Relaxed structures: CoPd2Ni

In CoPd2Ni, a fraction x of the Co atoms was replaced by Pt. Every composition used one cell of 16 atoms with 4 of these sites, and the atoms and the lattice relaxed.

CoPtPd4Ni2 (R3m), spin-polarized, relaxed in PBEsol:
{"group": "R3m", "cell": {"a": 2.676, "c": 51.326}, "sites": [["Co", "3a", 0, 0, 0.6221], ["Ni", "3a", 0, 0, 0.5043], ["Ni", "3a", 0, 0, 0.8736], ["Pd", "3a", 0, 0, 0.1307], ["Pd", "3a", 0, 0, 0.248], ["Pd", "3a", 0, 0, 0.7523], ["Pd", "3a", 0, 0, 0.9952], ["Pt", "3a", 0, 0, 0.3738]]}

PtPd2Ni (R3m), spin-polarized, relaxed in PBEsol:
{"group": "R3m", "cell": {"a": 2.705, "c": 52.102}, "sites": [["Ni", "3a", 0, 0, 0.5032], ["Ni", "3a", 0, 0, 0.8717], ["Pd", "3a", 0, 0, 0.1305], ["Pd", "3a", 0, 0, 0.2444], ["Pd", "3a", 0, 0, 0.7533], ["Pd", "3a", 0, 0, 0.999], ["Pt", "3a", 0, 0, 0.376], ["Pt", "3a", 0, 0, 0.6219]]}
